Relaxed structures: TiTaNb2C3

One point defect at a time was put into TiTaNb2C3: C vacancy (site 3 of 3); Ti vacancy; Ta-on-Ti antisite. The perfect cell has 28 atoms. Its lattice was held, and the atoms relaxed.

TiTaNb2C3 (R3m), relaxed in r2SCAN+D3(BJ):
{"group": "R3m", "cell": {"a": 3.107, "c": 30.115}, "sites": [["C", "3a", 0, 0, 0.004], ["C", "3a", 0, 0, 0.498], ["C", "3a", 0, 0, 0.9139], ["Nb", "3a", 0, 0, 0.6242], ["Nb", "3a", 0, 0, 0.7918], ["Ta", "3a", 0, 0, 0.3758], ["Ti", "3a", 0, 0, 0.2072]]}

A neutral C vacancy (site 3 of 3) in TiTaNb2C3 (R3m), 28-atom cell, relaxed in r2SCAN:
{"group": "R3m", "cell": {"a": 6.239, "c": 30.233}, "sites": [["C", "3a", 0, 0, 0.0008], ["C", "3a", 0, 0, 0.4994], ["C", "9b", 0.0028, 0.5014, 0.4989], ["C", "9b", 0.0052, 0.5026, 0.0041], ["C", "9b", 0.167, 0.334, 0.2473], ["Nb", "3a", 0, 0, 0.6228], ["Nb", "3a", 0, 0, 0.7939], ["Nb", "9b", 0.0027, 0.5013, 0.7913], ["Nb", "9b", 0.169, 0.338, 0.959], ["Ta", "3a", 0, 0, 0.3768], ["Ta", "9b", 0.1673, 0.3347, 0.7084], ["Ti", "3a", 0, 0, 0.2084], ["Ti", "9b", 0.016, 0.508, 0.2056]]}

A neutral C vacancy (site 3 of 3) in TiTaNb2C3 (R3m), 28-atom cell, relaxed in PBEsol:
{"group": "R3m", "cell": {"a": 6.198, "c": 30.002}, "sites": [["C", "3a", 0, 0, 0.5006], ["C", "3a", 0, 0, 0.9996], ["C", "9b", 0.0006, 0.5003, 0.0859], ["C", "9b", 0.1678, 0.3356, 0.8343], ["C", "9b", 0.1692, 0.3385, 0.3297], ["Nb", "3a", 0, 0, 0.2062], ["Nb", "3a", 0, 0, 0.377], ["Nb", "9b", 0.0044, 0.5022, 0.3744], ["Nb", "9b", 0.1678, 0.3357, 0.5418], ["Ta", "3a", 0, 0, 0.6233], ["Ta", "9b", 0.0015, 0.5007, 0.6249], ["Ti", "3a", 0, 0, 0.7917], ["Ti", "9b", 0.1743, 0.3485, 0.1275]]}

A neutral C vacancy (site 3 of 3) in TiTaNb2C3 (R3m), 28-atom cell, relaxed in r2SCAN+D3(BJ):
{"group": "R3m", "cell": {"a": 6.214, "c": 30.115}, "sites": [["C", "3a", 0, 0, 0.5005], ["C", "3a", 0, 0, 0.9991], ["C", "9b", 0.0005, 0.5002, 0.0861], ["C", "9b", 0.1681, 0.3361, 0.8344], ["C", "9b", 0.1692, 0.3385, 0.3293], ["Nb", "3a", 0, 0, 0.2063], ["Nb", "3a", 0, 0, 0.3772], ["Nb", "9b", 0.0039, 0.502, 0.3745], ["Nb", "9b", 0.1679, 0.3358, 0.5421], ["Ta", "3a", 0, 0, 0.6231], ["Ta", "9b", 0.0013, 0.5007, 0.6248], ["Ti", "3a", 0, 0, 0.7917], ["Ti", "9b", 0.1743, 0.3486, 0.1276]]}

A neutral Ti vacancy in TiTaNb2C3 (R3m), 28-atom cell, relaxed in r2SCAN:
{"group": "R3m", "cell": {"a": 6.239, "c": 30.233}, "sites": [["C", "3a", 0, 0, 0.4135], ["C", "3a", 0, 0, 0.5029], ["C", "3a", 0, 0, 0.9989], ["C", "9b", 0.0016, 0.5008, 0.5042], ["C", "9b", 0.011, 0.5055, 0.9951], ["C", "9b", 0.17, 0.34, 0.7482], ["Nb", "3a", 0, 0, 0.1253], ["Nb", "3a", 0, 0, 0.2913], ["Nb", "9b", 0.0047, 0.5023, 0.2948], ["Nb", "9b", 0.1691, 0.3383, 0.456], ["Ta", "3a", 0, 0, 0.8756], ["Ta", "9b", 0.1676, 0.3352, 0.2079], ["Ti", "9b", 0.0027, 0.5013, 0.7088]]}

A neutral Ti vacancy in TiTaNb2C3 (R3m), 28-atom cell, relaxed in PBEsol:
{"group": "R3m", "cell": {"a": 6.198, "c": 30.002}, "sites": [["C", "3a", 0, 0, 0.0009], ["C", "3a", 0, 0, 0.4975], ["C", "3a", 0, 0, 0.5864], ["C", "9b", 0.0043, 0.5022, 0.5855], ["C", "9b", 0.1674, 0.3347, 0.8297], ["C", "9b", 0.1717, 0.3433, 0.3375], ["Nb", "3a", 0, 0, 0.7085], ["Nb", "3a", 0, 0, 0.8747], ["Nb", "9b", 0.0039, 0.5019, 0.8772], ["Nb", "9b", 0.1688, 0.3376, 0.0385], ["Ta", "3a", 0, 0, 0.1245], ["Ta", "9b", 0.0017, 0.5009, 0.1252], ["Ti", "9b", 0.1679, 0.3357, 0.6247]]}

A neutral Ti vacancy in TiTaNb2C3 (R3m), 28-atom cell, relaxed in r2SCAN+D3(BJ):
{"group": "R3m", "cell": {"a": 6.214, "c": 30.115}, "sites": [["C", "3a", 0, 0, 0.0011], ["C", "3a", 0, 0, 0.4971], ["C", "3a", 0, 0, 0.5865], ["C", "9b", 0.0059, 0.503, 0.5853], ["C", "9b", 0.1674, 0.3348, 0.8291], ["C", "9b", 0.172, 0.3441, 0.338], ["Nb", "3a", 0, 0, 0.7088], ["Nb", "3a", 0, 0, 0.8748], ["Nb", "9b", 0.005, 0.5025, 0.8773], ["Nb", "9b", 0.169, 0.338, 0.0386], ["Ta", "3a", 0, 0, 0.1242], ["Ta", "9b", 0.0018, 0.5009, 0.1252], ["Ti", "9b", 0.1679, 0.3358, 0.6246]]}

A neutral Ta-on-Ti antisite in TiTaNb2C3 (R3m), 28-atom cell, relaxed in r2SCAN:
{"group": "R3m", "cell": {"a": 6.239, "c": 30.233}, "sites": [["C", "3a", 0, 0, 0.414], ["C", "3a", 0, 0, 0.5042], ["C", "3a", 0, 0, 0.998], ["C", "9b", 0.0003, 0.5002, 0.5042], ["C", "9b", 0.0011, 0.5005, 0.9981], ["C", "9b", 0.1679, 0.3357, 0.7477], ["Nb", "3a", 0, 0, 0.1242], ["Nb", "3a", 0, 0, 0.2915], ["Nb", "9b", 0.0015, 0.5007, 0.1249], ["Nb", "9b", 0.1674, 0.3348, 0.6245], ["Ta", "3a", 0, 0, 0.7067], ["Ta", "3a", 0, 0, 0.8756], ["Ta", "9b", 0.0005, 0.5002, 0.8757], ["Ti", "9b", 0.1671, 0.3341, 0.0402]]}

A neutral Ta-on-Ti antisite in TiTaNb2C3 (R3m), 28-atom cell, relaxed in PBEsol:
{"group": "R3m", "cell": {"a": 6.198, "c": 30.002}, "sites": [["C", "3a", 0, 0, 0.0018], ["C", "3a", 0, 0, 0.4962], ["C", "3a", 0, 0, 0.5859], ["C", "9b", 0.0029, 0.5015, 0.5855], ["C", "9b", 0.1668, 0.3337, 0.8295], ["C", "9b", 0.1676, 0.3352, 0.3353], ["Nb", "3a", 0, 0, 0.7084], ["Nb", "3a", 0, 0, 0.8757], ["Nb", "9b", 0.0014, 0.5007, 0.7087], ["Nb", "9b", 0.1673, 0.3347, 0.2085], ["Ta", "3a", 0, 0, 0.1243], ["Ta", "3a", 0, 0, 0.2933], ["Ta", "9b", 0.1669, 0.3337, 0.4576], ["Ti", "9b", 0.0007, 0.5003, 0.2931]]}

A neutral Ta-on-Ti antisite in TiTaNb2C3 (R3m), 28-atom cell, relaxed in r2SCAN+D3(BJ):
{"group": "R3m", "cell": {"a": 6.214, "c": 30.115}, "sites": [["C", "3a", 0, 0, 0.002], ["C", "3a", 0, 0, 0.4958], ["C", "3a", 0, 0, 0.586], ["C", "9b", 0.0026, 0.5013, 0.5856], ["C", "9b", 0.1668, 0.3337, 0.8292], ["C", "9b", 0.1673, 0.3347, 0.3352], ["Nb", "3a", 0, 0, 0.7086], ["Nb", "3a", 0, 0, 0.8758], ["Nb", "9b", 0.0014, 0.5007, 0.709], ["Nb", "9b", 0.1674, 0.3348, 0.2085], ["Ta", "3a", 0, 0, 0.1242], ["Ta", "3a", 0, 0, 0.2934], ["Ta", "9b", 0.1669, 0.3338, 0.4575], ["Ti", "9b", 0.0008, 0.5004, 0.2931]]}
